Tetragonal Li2VOF3 from first principles

The starting structure is Materials Project mp-765507.

Method
VASP relaxed the atoms and the lattice in PBE+U, with PBE PAW potentials (Li_sv, O, F, V_pv), a 520 eV cutoff, Gaussian smearing of 0.05 eV, U = 3.25 eV on V d and 4×4×3 k-points along the computed cell's own vectors. r2SCAN was run once at that geometry, with no U, from the same starting spins. The spins are collinear and spin–orbit coupling is left out, so no moment has an orbital part. An atom's moment is the part within a sphere round it, so the atoms' moments needn't add up to the cell's. In a test, such moments on V to Ni lay typically 0.2 to 0.4 μB from measured ordered moments. In a test, a search of spin orders like the one below ended with antiparallel spins for three in four known antiferromagnets, and with parallel ones for seven in eight ferromagnets.

Computing times, on virtual CPUs of a shared server
Method | k-points | Work | Runs | Total CPU time
PBE+U (VASP) | 4×4×3 | 1 cell of 28 atoms, relaxed | 4 | 3.7 h
r2SCAN (VASP) | 4×4×3 | 1 cell of 28 atoms, fixed geometry | 1 | 55 min
A total includes any relaxation, mostly from another method's geometry, and further runs for band edges, spin states, other properties or references, whose cells and meshes can differ.

The PBE+U formation energy is against the pure elements, each relaxed by the same method but with no U on V. It includes the fitted corrections of Wang et al. (2021) that the Materials Project uses: −0.687 eV for each O, −0.462 eV for each F and −1.700 eV for each V. In a test on known compounds, such values lay typically 0.05 eV per atom from measured enthalpies, and over 0.18 in one case of ten. It doesn't show whether the crystal is stable against other compounds.

Structure
The crystal is tetragonal, P41 (No. 76), with a = 5.981 Å, c = 8.552 Å. These and the sites are of the conventional cell, and the computed one has 28 atoms.

Element | Site | Position | Spin moment in PBE+U (μB) | Spin moment in r2SCAN (μB)
Li | 4a | 0.2376, 0.2593, 0.3672 | 0.00 | 0.00
Li | 4a | 0.4892, 0.2640, 0.0061 | 0.00 | 0.00
O | 4a | 0.2384, 0.0268, 0.9831 | −0.04 | −0.06
F | 4a | 0.7467, 0.0103, 0.0142 | 0.01 | 0.01
F | 4a | 0.5085, 0.2478, 0.2462 | 0.01 | 0.01
F | 4a | 0.2481, 0.5254, 0.4946 | 0.00 | 0.00
V | 4a | 0.0054, 0.2505, 0.0136 | 1.93 | 1.90

Results
Property | Method and value
Net spin moment of the 28-atom cell | PBE+U gives 8.00 μB, r2SCAN gives 8.01 μB
Formation energy | PBE+U gives −3.008 eV/atom
Volume | PBE+U gives 10.92 Å³ per atom

In PBE+U the state given has parallel spins, and a gap at the computed k-points. Its spins started with sizes of 3 μB on V. The crystal was first relaxed from a start with parallel spins, and two other patterns of signs were then tried at that geometry. The first state is the one given. The nearest other had antiparallel spins that don't cancel, with a net moment of 4.00 μB for this cell, and lay 12 meV per atom of V above it. An order that wasn't tried may lie lower. The relaxation kept the symmetry of the atoms and their starting spins. Any distortions of under 0.02 Å were then averaged out.